Relaxed structures: HfZr2Ag

Biaxial strain was applied to HfZr2Ag in the (110) plane. Positive strain is tensile. The atoms and the rest of the lattice relaxed, so that the only stress is the imposed one.

HfZr2Ag (P4/mmm), relaxed in PBEsol (GPAW):
{"group": "P4/mmm", "cell": {"a": 3.148, "c": 8.324}, "sites": [["Ag", "1b", 0, 0, 0.5], ["Hf", "1a", 0, 0, 0], ["Zr", "2h", 0.5, 0.5, 0.259]]}

HfZr2Ag (P4/mmm), relaxed in OFR2 (VASP):
{"group": "P4/mmm", "cell": {"a": 3.16, "c": 8.36}, "sites": [["Ag", "1b", 0, 0, 0.5], ["Hf", "1a", 0, 0, 0], ["Zr", "2h", 0.5, 0.5, 0.2588]]}

HfZr2Ag (P4/mmm), -2% biaxial strain in the (110) plane, relaxed in r2SCAN (VASP):
{"group": "Cmmm", "cell": {"a": 4.415, "b": 4.605, "c": 8.251}, "sites": [["Ag", "2d", 0, 0, 0.5], ["Hf", "2a", 0, 0, 0], ["Zr", "4l", 0, 0.5, 0.259]]}

HfZr2Ag (P4/mmm), -2% biaxial strain in the (110) plane, relaxed in PBEsol (GPAW):
{"group": "Cmmm", "cell": {"a": 4.363, "b": 4.557, "c": 8.156}, "sites": [["Ag", "2d", 0, 0, 0.5], ["Hf", "2a", 0, 0, 0], ["Zr", "4l", 0, 0.5, 0.2593]]}

HfZr2Ag (P4/mmm), -2% biaxial strain in the (110) plane, relaxed in OFR2 (VASP):
{"group": "Cmmm", "cell": {"a": 4.38, "b": 4.57, "c": 8.192}, "sites": [["Ag", "2d", 0, 0, 0.5], ["Hf", "2a", 0, 0, 0], ["Zr", "4l", 0, 0.5, 0.2593]]}

HfZr2Ag (P4/mmm), -1% biaxial strain in the (110) plane, relaxed in r2SCAN (VASP):
{"group": "Cmmm", "cell": {"a": 4.46, "b": 4.557, "c": 8.335}, "sites": [["Ag", "2d", 0, 0, 0.5], ["Hf", "2a", 0, 0, 0], ["Zr", "4l", 0, 0.5, 0.2588]]}

HfZr2Ag (P4/mmm), -1% biaxial strain in the (110) plane, relaxed in PBEsol (GPAW):
{"group": "Cmmm", "cell": {"a": 4.407, "b": 4.506, "c": 8.239}, "sites": [["Ag", "2d", 0, 0, 0.5], ["Hf", "2a", 0, 0, 0], ["Zr", "4l", 0, 0.5, 0.2592]]}

HfZr2Ag (P4/mmm), -1% biaxial strain in the (110) plane, relaxed in OFR2 (VASP):
{"group": "Cmmm", "cell": {"a": 4.425, "b": 4.521, "c": 8.276}, "sites": [["Ag", "2d", 0, 0, 0.5], ["Hf", "2a", 0, 0, 0], ["Zr", "4l", 0, 0.5, 0.2591]]}

HfZr2Ag (P4/mmm), +1% biaxial strain in the (110) plane, relaxed in r2SCAN (VASP):
{"group": "Cmmm", "cell": {"a": 4.451, "b": 4.551, "c": 8.503}, "sites": [["Ag", "2d", 0, 0, 0.5], ["Hf", "2a", 0, 0, 0], ["Zr", "4l", 0, 0.5, 0.258]]}

HfZr2Ag (P4/mmm), +1% biaxial strain in the (110) plane, relaxed in PBEsol (GPAW):
{"group": "Cmmm", "cell": {"a": 4.396, "b": 4.496, "c": 8.406}, "sites": [["Ag", "2d", 0, 0, 0.5], ["Hf", "2a", 0, 0, 0], ["Zr", "4l", 0, 0.5, 0.2586]]}

HfZr2Ag (P4/mmm), +1% biaxial strain in the (110) plane, relaxed in OFR2 (VASP):
{"group": "Cmmm", "cell": {"a": 4.414, "b": 4.514, "c": 8.443}, "sites": [["Ag", "2d", 0, 0, 0.5], ["Hf", "2a", 0, 0, 0], ["Zr", "4l", 0, 0.5, 0.2583]]}

HfZr2Ag (P4/mmm), +2% biaxial strain in the (110) plane, relaxed in r2SCAN (VASP):
{"group": "Cmmm", "cell": {"a": 4.398, "b": 4.596, "c": 8.588}, "sites": [["Ag", "2d", 0, 0, 0.5], ["Hf", "2a", 0, 0, 0], ["Zr", "4l", 0, 0.5, 0.2574]]}

HfZr2Ag (P4/mmm), +2% biaxial strain in the (110) plane, relaxed in PBEsol (GPAW):
{"group": "Cmmm", "cell": {"a": 4.342, "b": 4.541, "c": 8.489}, "sites": [["Ag", "2d", 0, 0, 0.5], ["Hf", "2a", 0, 0, 0], ["Zr", "4l", 0, 0.5, 0.2582]]}

HfZr2Ag (P4/mmm), +2% biaxial strain in the (110) plane, relaxed in OFR2 (VASP):
{"group": "Cmmm", "cell": {"a": 4.362, "b": 4.559, "c": 8.527}, "sites": [["Ag", "2d", 0, 0, 0.5], ["Hf", "2a", 0, 0, 0], ["Zr", "4l", 0, 0.5, 0.2578]]}

HfZr2Ag (P4/mmm), +2% biaxial strain in the (110) plane, other dimensions held, relaxed in r2SCAN (VASP):
{"group": "Cmmm", "cell": {"a": 4.506, "b": 4.596, "c": 8.588}, "sites": [["Ag", "2d", 0, 0, 0.5], ["Hf", "2a", 0, 0, 0], ["Zr", "4l", 0, 0.5, 0.2573]]}

HfZr2Ag (P4/mmm), +2% biaxial strain in the (110) plane, other dimensions held, relaxed in PBEsol (GPAW):
{"group": "Cmmm", "cell": {"a": 4.452, "b": 4.541, "c": 8.489}, "sites": [["Ag", "2d", 0, 0, 0.5], ["Hf", "2a", 0, 0, 0], ["Zr", "4l", 0, 0.5, 0.2582]]}

HfZr2Ag (P4/mmm), +2% biaxial strain in the (110) plane, other dimensions held, relaxed in OFR2 (VASP):
{"group": "Cmmm", "cell": {"a": 4.469, "b": 4.559, "c": 8.527}, "sites": [["Ag", "2d", 0, 0, 0.5], ["Hf", "2a", 0, 0, 0], ["Zr", "4l", 0, 0.5, 0.2578]]}
